Relaxed structures: MnFe3PtNi3

Biaxial strain was applied to MnFe3PtNi3 in the (001) plane. Positive strain is tensile. Indices refer to the conventional cell of the ordered crystal (Imm2). On the tetragonal axes of the simpler crystal in which Mn and Fe aren't told apart, (001) is of the type {001}. The atoms and the rest of the lattice relaxed, so that the only stress is the imposed one.

MnFe3PtNi3 (Imm2), -1% biaxial strain in the (001) plane, spin-polarized, relaxed in r2SCAN (VASP):
{"group": "Imm2", "cell": {"a": 3.672, "b": 3.689, "c": 14.291}, "sites": [["Fe", "2b", 0, 0.5, 0.0041], ["Fe", "2b", 0, 0.5, 0.2441], ["Fe", "2b", 0, 0.5, 0.5064], ["Mn", "2b", 0, 0.5, 0.7445], ["Ni", "2a", 0, 0, 0.1253], ["Ni", "2a", 0, 0, 0.3755], ["Ni", "2a", 0, 0, 0.6243], ["Pt", "2a", 0, 0, 0.8758]]}

MnFe3PtNi3 (Imm2), -1% biaxial strain in the (001) plane, spin-polarized, relaxed in PBEsol (VASP):
{"group": "Imm2", "cell": {"a": 3.527, "b": 3.549, "c": 14.527}, "sites": [["Fe", "2a", 0, 0, 0.4946], ["Fe", "2a", 0, 0, 0.7553], ["Fe", "2a", 0, 0, 0.9955], ["Mn", "2a", 0, 0, 0.2543], ["Ni", "2b", 0, 0.5, 0.1236], ["Ni", "2b", 0, 0.5, 0.3754], ["Ni", "2b", 0, 0.5, 0.8757], ["Pt", "2b", 0, 0.5, 0.6255]]}

MnFe3PtNi3 (Imm2), -0.5% biaxial strain in the (001) plane, spin-polarized, relaxed in r2SCAN (VASP):
{"group": "Imm2", "cell": {"a": 3.691, "b": 3.707, "c": 14.209}, "sites": [["Fe", "2b", 0, 0.5, 0.0041], ["Fe", "2b", 0, 0.5, 0.2441], ["Fe", "2b", 0, 0.5, 0.5063], ["Mn", "2b", 0, 0.5, 0.7445], ["Ni", "2a", 0, 0, 0.1254], ["Ni", "2a", 0, 0, 0.3753], ["Ni", "2a", 0, 0, 0.6244], ["Pt", "2a", 0, 0, 0.8758]]}

MnFe3PtNi3 (Imm2), -0.5% biaxial strain in the (001) plane, spin-polarized, relaxed in PBEsol (VASP):
{"group": "Imm2", "cell": {"a": 3.545, "b": 3.567, "c": 14.461}, "sites": [["Fe", "2a", 0, 0, 0.4946], ["Fe", "2a", 0, 0, 0.7553], ["Fe", "2a", 0, 0, 0.9955], ["Mn", "2a", 0, 0, 0.2544], ["Ni", "2b", 0, 0.5, 0.1236], ["Ni", "2b", 0, 0.5, 0.3755], ["Ni", "2b", 0, 0.5, 0.8758], ["Pt", "2b", 0, 0.5, 0.6253]]}

MnFe3PtNi3 (Imm2), +0.5% biaxial strain in the (001) plane, spin-polarized, relaxed in r2SCAN (VASP):
{"group": "Imm2", "cell": {"a": 3.728, "b": 3.744, "c": 14.055}, "sites": [["Fe", "2a", 0, 0, 0.0041], ["Fe", "2a", 0, 0, 0.2441], ["Fe", "2a", 0, 0, 0.5063], ["Mn", "2a", 0, 0, 0.7445], ["Ni", "2b", 0, 0.5, 0.1256], ["Ni", "2b", 0, 0.5, 0.3753], ["Ni", "2b", 0, 0.5, 0.6243], ["Pt", "2b", 0, 0.5, 0.8758]]}

MnFe3PtNi3 (Imm2), +0.5% biaxial strain in the (001) plane, spin-polarized, relaxed in PBEsol (VASP):
{"group": "Imm2", "cell": {"a": 3.58, "b": 3.603, "c": 14.326}, "sites": [["Fe", "2a", 0, 0, 0.4945], ["Fe", "2a", 0, 0, 0.7554], ["Fe", "2a", 0, 0, 0.9955], ["Mn", "2a", 0, 0, 0.2544], ["Ni", "2b", 0, 0.5, 0.1235], ["Ni", "2b", 0, 0.5, 0.3755], ["Ni", "2b", 0, 0.5, 0.8761], ["Pt", "2b", 0, 0.5, 0.6251]]}

MnFe3PtNi3 (Imm2), +1% biaxial strain in the (001) plane, spin-polarized, relaxed in r2SCAN (VASP):
{"group": "Imm2", "cell": {"a": 3.746, "b": 3.763, "c": 13.974}, "sites": [["Fe", "2b", 0, 0.5, 0.0041], ["Fe", "2b", 0, 0.5, 0.2441], ["Fe", "2b", 0, 0.5, 0.5063], ["Mn", "2b", 0, 0.5, 0.7445], ["Ni", "2a", 0, 0, 0.1256], ["Ni", "2a", 0, 0, 0.3753], ["Ni", "2a", 0, 0, 0.6242], ["Pt", "2a", 0, 0, 0.8758]]}

MnFe3PtNi3 (Imm2), +1% biaxial strain in the (001) plane, spin-polarized, relaxed in PBEsol (VASP):
{"group": "Imm2", "cell": {"a": 3.598, "b": 3.621, "c": 14.257}, "sites": [["Fe", "2b", 0, 0.5, 0.4945], ["Fe", "2b", 0, 0.5, 0.7554], ["Fe", "2b", 0, 0.5, 0.9955], ["Mn", "2b", 0, 0.5, 0.2545], ["Ni", "2a", 0, 0, 0.1234], ["Ni", "2a", 0, 0, 0.3755], ["Ni", "2a", 0, 0, 0.8763], ["Pt", "2a", 0, 0, 0.6249]]}

MnFe3PtNi3 (Imm2), +1% biaxial strain in the (001) plane, other dimensions held, spin-polarized, relaxed in r2SCAN (VASP):
{"group": "Imm2", "cell": {"a": 3.746, "b": 3.763, "c": 14.132}, "sites": [["Fe", "2b", 0, 0.5, 0.0039], ["Fe", "2b", 0, 0.5, 0.2442], ["Fe", "2b", 0, 0.5, 0.5063], ["Mn", "2b", 0, 0.5, 0.7446], ["Ni", "2a", 0, 0, 0.1256], ["Ni", "2a", 0, 0, 0.3753], ["Ni", "2a", 0, 0, 0.6243], ["Pt", "2a", 0, 0, 0.8758]]}

MnFe3PtNi3 (Imm2), +1% biaxial strain in the (001) plane, other dimensions held, spin-polarized, relaxed in PBEsol (VASP):
{"group": "Imm2", "cell": {"a": 3.598, "b": 3.621, "c": 14.394}, "sites": [["Fe", "2b", 0, 0.5, 0.4945], ["Fe", "2b", 0, 0.5, 0.7554], ["Fe", "2b", 0, 0.5, 0.9956], ["Mn", "2b", 0, 0.5, 0.2544], ["Ni", "2a", 0, 0, 0.1233], ["Ni", "2a", 0, 0, 0.3756], ["Ni", "2a", 0, 0, 0.8763], ["Pt", "2a", 0, 0, 0.6249]]}
